Computed properties of Ta2Mo2AgCu3 (P4mm)

This crystal was modelled from Ti2Mo2AgCu3 (P4mm; itself made from TiCu by substitution) by replacing Ti by Ta.

r2SCAN: meta-GGA DFT (VASP), gave the structure
PET-OMat-S: machine-learned potential, relaxed for itself

Computing times, on virtual CPUs of a shared Intel Xeon server
Method | k-points | One run
r2SCAN (VASP) | 11×11×3 | not given
r2SCAN (GPAW) | 11×11×3 | 3.2 min on 6 CPUs
SCAN (VASP) | 11×11×3 | not given
PET-OMat-S | n/a | under 1 s on 1 CPU
One run is the wall time to compute the 8-atom cell from scratch, at fixed geometry with those k-points, plus any analysis of its bands, orbitals and charges, which differs between methods.

The density of states is a broadened average over interpolated bands, and can be 20% or more from the value at the Fermi level itself.

data_Ta2Mo2AgCu3
_symmetry_space_group_name_H-M 'P4mm'
_symmetry_Int_Tables_number 99
_cell_length_a 3.267
_cell_length_b 3.267
_cell_length_c 11.394
_cell_angle_alpha 90
_cell_angle_beta 90
_cell_angle_gamma 90
loop_
_atom_site_label
_atom_site_fract_x
_atom_site_fract_y
_atom_site_fract_z
Ta1 0 0 0.2026
Ta2 0 0 0.6847
Cu1 0 0 0.4502
Cu2 0 0 0.9326
Cu3 0.5 0.5 0.5526
Mo1 0.5 0.5 0.322
Mo2 0.5 0.5 0.805
Ag1 0.5 0.5 0.0502

Property | r2SCAN | PET-OMat-S
Formation energy (eV/atom) | 0.241 | 0.221
Volume per atom (Å³) | 15.20 | 15.47
Bulk modulus (GPa) | n/a | 160
Density of states at E_F (states/eV per atom) | 0.78 | n/a

It has no band gap in r2SCAN, and the states at the Fermi level are mainly Mo d and Ta d. The force field EAM has no result, as it relaxes the crystal to another structure.

At 0 K, PET-OMat-S finds no imaginary vibration in a supercell of 32 atoms. In r2SCAN it is unstable against its elements.